Relaxed structures: TiIr4Zn2Ga

In TiIr4Zn2Ga, one Ti atom in 4 was replaced by Mg, Zr or Mo. All runs used one cell of 32 atoms, in which the atoms and the lattice relaxed.

TiIr4Zn2Ga (P4/mmm), relaxed in vdW-DF2 (VASP):
{"group": "P4/mmm", "cell": {"a": 4.422, "c": 6.291}, "sites": [["Ga", "1d", 0.5, 0.5, 0.5], ["Ir", "4i", 0, 0.5, 0.2521], ["Ti", "1a", 0, 0, 0], ["Zn", "1b", 0, 0, 0.5], ["Zn", "1c", 0.5, 0.5, 0]]}

TiIr4Zn2Ga (P4/mmm), relaxed in r2SCAN+SOC (our DFT code):
{"group": "P4/mmm", "cell": {"a": 4.268, "c": 6.072}, "sites": [["Ga", "1d", 0.5, 0.5, 0.5], ["Ir", "4i", 0, 0.5, 0.2538], ["Ti", "1a", 0, 0, 0], ["Zn", "1b", 0, 0, 0.5], ["Zn", "1c", 0.5, 0.5, 0]]}

Mg substituting for Ti in TiIr4Zn2Ga (P4/mmm), 1 in 4, relaxed in r2SCAN (our DFT code):
{"group": "I4/mmm", "cell": {"a": 8.541, "c": 12.131}, "sites": [["Ga", "8f", 0.25, 0.25, 0.25], ["Ir", "16n", 0, 0.2491, 0.3736], ["Ir", "16n", 0, 0.2531, 0.1285], ["Mg", "2a", 0, 0, 0], ["Ti", "2b", 0, 0, 0.5], ["Ti", "4c", 0, 0.5, 0], ["Zn", "4d", 0, 0.5, 0.25], ["Zn", "4e", 0, 0, 0.2482], ["Zn", "8h", 0.2483, 0.2483, 0]]}

Mg substituting for Ti in TiIr4Zn2Ga (P4/mmm), 1 in 4, relaxed in PBEsol (our DFT code):
{"group": "I4/mmm", "cell": {"a": 8.51, "c": 12.092}, "sites": [["Ga", "8f", 0.25, 0.25, 0.25], ["Ir", "16n", 0, 0.2491, 0.3736], ["Ir", "16n", 0, 0.2532, 0.1285], ["Mg", "2a", 0, 0, 0], ["Ti", "2b", 0, 0, 0.5], ["Ti", "4c", 0, 0.5, 0], ["Zn", "4d", 0, 0.5, 0.25], ["Zn", "4e", 0, 0, 0.2483], ["Zn", "8h", 0.2485, 0.2485, 0]]}

Mg substituting for Ti in TiIr4Zn2Ga (P4/mmm), 1 in 4, relaxed in vdW-DF2 (VASP):
{"group": "I4/mmm", "cell": {"a": 8.854, "c": 12.572}, "sites": [["Ga", "8f", 0.25, 0.25, 0.25], ["Ir", "16n", 0, 0.2488, 0.3746], ["Ir", "16n", 0, 0.2538, 0.1279], ["Mg", "2a", 0, 0, 0], ["Ti", "2b", 0, 0, 0.5], ["Ti", "4c", 0, 0.5, 0], ["Zn", "4d", 0, 0.5, 0.25], ["Zn", "4e", 0, 0, 0.2477], ["Zn", "8h", 0.2479, 0.2479, 0]]}

Zr substituting for Ti in TiIr4Zn2Ga (P4/mmm), 1 in 4, relaxed in r2SCAN (our DFT code):
{"group": "I4/mmm", "cell": {"a": 8.57, "c": 12.215}, "sites": [["Ga", "8f", 0.25, 0.25, 0.25], ["Ir", "16n", 0, 0.2497, 0.3739], ["Ir", "16n", 0, 0.2551, 0.1302], ["Ti", "2b", 0, 0, 0.5], ["Ti", "4c", 0, 0.5, 0], ["Zn", "4d", 0, 0.5, 0.25], ["Zn", "4e", 0, 0, 0.2504], ["Zn", "8h", 0.2498, 0.2498, 0], ["Zr", "2a", 0, 0, 0]]}

Zr substituting for Ti in TiIr4Zn2Ga (P4/mmm), 1 in 4, relaxed in PBEsol (our DFT code):
{"group": "I4/mmm", "cell": {"a": 8.535, "c": 12.175}, "sites": [["Ga", "8f", 0.25, 0.25, 0.25], ["Ir", "16n", 0, 0.2497, 0.3739], ["Ir", "16n", 0, 0.255, 0.1301], ["Ti", "2b", 0, 0, 0.5], ["Ti", "4c", 0, 0.5, 0], ["Zn", "4d", 0, 0.5, 0.25], ["Zn", "4e", 0, 0, 0.2502], ["Zn", "8h", 0.2496, 0.2496, 0], ["Zr", "2a", 0, 0, 0]]}

Zr substituting for Ti in TiIr4Zn2Ga (P4/mmm), 1 in 4, relaxed in vdW-DF2 (VASP):
{"group": "I4/mmm", "cell": {"a": 8.881, "c": 12.66}, "sites": [["Ga", "8f", 0.25, 0.25, 0.25], ["Ir", "16n", 0, 0.2495, 0.375], ["Ir", "16n", 0, 0.2555, 0.1296], ["Ti", "2b", 0, 0, 0.5], ["Ti", "4c", 0, 0.5, 0], ["Zn", "4d", 0, 0.5, 0.25], ["Zn", "4e", 0, 0, 0.2502], ["Zn", "8h", 0.2494, 0.2494, 0], ["Zr", "2a", 0, 0, 0]]}

Mo substituting for Ti in TiIr4Zn2Ga (P4/mmm), 1 in 4, relaxed in r2SCAN (our DFT code):
{"group": "I4/mmm", "cell": {"a": 8.536, "c": 12.188}, "sites": [["Ga", "8f", 0.25, 0.25, 0.25], ["Ir", "16n", 0, 0.2492, 0.1263], ["Ir", "16n", 0, 0.2509, 0.3727], ["Mo", "2a", 0, 0, 0], ["Ti", "2b", 0, 0, 0.5], ["Ti", "4c", 0, 0.5, 0], ["Zn", "4d", 0, 0.5, 0.25], ["Zn", "4e", 0, 0, 0.2516], ["Zn", "8h", 0.2482, 0.2482, 0.5]]}

Mo substituting for Ti in TiIr4Zn2Ga (P4/mmm), 1 in 4, relaxed in PBEsol (our DFT code):
{"group": "I4/mmm", "cell": {"a": 8.499, "c": 12.162}, "sites": [["Ga", "8f", 0.25, 0.25, 0.25], ["Ir", "16n", 0, 0.2493, 0.1264], ["Ir", "16n", 0, 0.251, 0.3728], ["Mo", "2a", 0, 0, 0], ["Ti", "2b", 0, 0, 0.5], ["Ti", "4c", 0, 0.5, 0], ["Zn", "4d", 0, 0.5, 0.25], ["Zn", "4e", 0, 0, 0.2516], ["Zn", "8h", 0.2484, 0.2484, 0.5]]}

Mo substituting for Ti in TiIr4Zn2Ga (P4/mmm), 1 in 4, relaxed in vdW-DF2 (VASP):
{"group": "I4/mmm", "cell": {"a": 8.839, "c": 12.649}, "sites": [["Ga", "8f", 0.25, 0.25, 0.25], ["Ir", "16n", 0, 0.2493, 0.1255], ["Ir", "16n", 0, 0.2511, 0.3734], ["Mo", "2a", 0, 0, 0], ["Ti", "2b", 0, 0, 0.5], ["Ti", "4c", 0, 0.5, 0], ["Zn", "4d", 0, 0.5, 0.25], ["Zn", "4e", 0, 0, 0.2519], ["Zn", "8h", 0.2479, 0.2479, 0.5]]}

Mo substituting for Ti in TiIr4Zn2Ga (P4/mmm), 1 in 4, relaxed in r2SCAN+SOC (our DFT code):
{"group": "I4/mmm", "cell": {"a": 8.535, "c": 12.196}, "sites": [["Ga", "8f", 0.25, 0.25, 0.25], ["Ir", "16n", 0, 0.2493, 0.1264], ["Ir", "16n", 0, 0.2509, 0.3726], ["Mo", "2a", 0, 0, 0], ["Ti", "2b", 0, 0, 0.5], ["Ti", "4c", 0, 0.5, 0], ["Zn", "4d", 0, 0.5, 0.25], ["Zn", "4e", 0, 0, 0.2515], ["Zn", "8h", 0.2482, 0.2482, 0.5]]}
